Relaxed structures: Sc6GaC2Bi

A uniaxial stress strained Sc6GaC2Bi along [001]. Positive strain is tensile. The atoms and the rest of the lattice relaxed, so that the only stress is the imposed one.

Sc6GaC2Bi (P4/mmm), +1% uniaxial strain along [001], relaxed in PBEsol (VASP):
{"group": "P4/mmm", "cell": {"a": 4.469, "c": 9.016}, "sites": [["Bi", "1a", 0, 0, 0], ["C", "2h", 0.5, 0.5, 0.2496], ["Ga", "1b", 0, 0, 0.5], ["Sc", "1c", 0.5, 0.5, 0], ["Sc", "1d", 0.5, 0.5, 0.5], ["Sc", "4i", 0, 0.5, 0.2626]]}

Sc6GaC2Bi (P4/mmm), +2% uniaxial strain along [001], relaxed in PBEsol (VASP):
{"group": "P4/mmm", "cell": {"a": 4.463, "c": 9.105}, "sites": [["Bi", "1a", 0, 0, 0], ["C", "2h", 0.5, 0.5, 0.2495], ["Ga", "1b", 0, 0, 0.5], ["Sc", "1c", 0.5, 0.5, 0], ["Sc", "1d", 0.5, 0.5, 0.5], ["Sc", "4i", 0, 0.5, 0.2628]]}

Sc6GaC2Bi (P4/mmm), +3% uniaxial strain along [001], relaxed in PBEsol (VASP):
{"group": "P4/mmm", "cell": {"a": 4.457, "c": 9.194}, "sites": [["Bi", "1a", 0, 0, 0], ["C", "2h", 0.5, 0.5, 0.2495], ["Ga", "1b", 0, 0, 0.5], ["Sc", "1c", 0.5, 0.5, 0], ["Sc", "1d", 0.5, 0.5, 0.5], ["Sc", "4i", 0, 0.5, 0.263]]}

Sc6GaC2Bi (P4/mmm), +3% uniaxial strain along [001], other dimensions held, relaxed in PBEsol (VASP):
{"group": "P4/mmm", "cell": {"a": 4.475, "c": 9.194}, "sites": [["Bi", "1a", 0, 0, 0], ["C", "2h", 0.5, 0.5, 0.2496], ["Ga", "1b", 0, 0, 0.5], ["Sc", "1c", 0.5, 0.5, 0], ["Sc", "1d", 0.5, 0.5, 0.5], ["Sc", "4i", 0, 0.5, 0.2629]]}
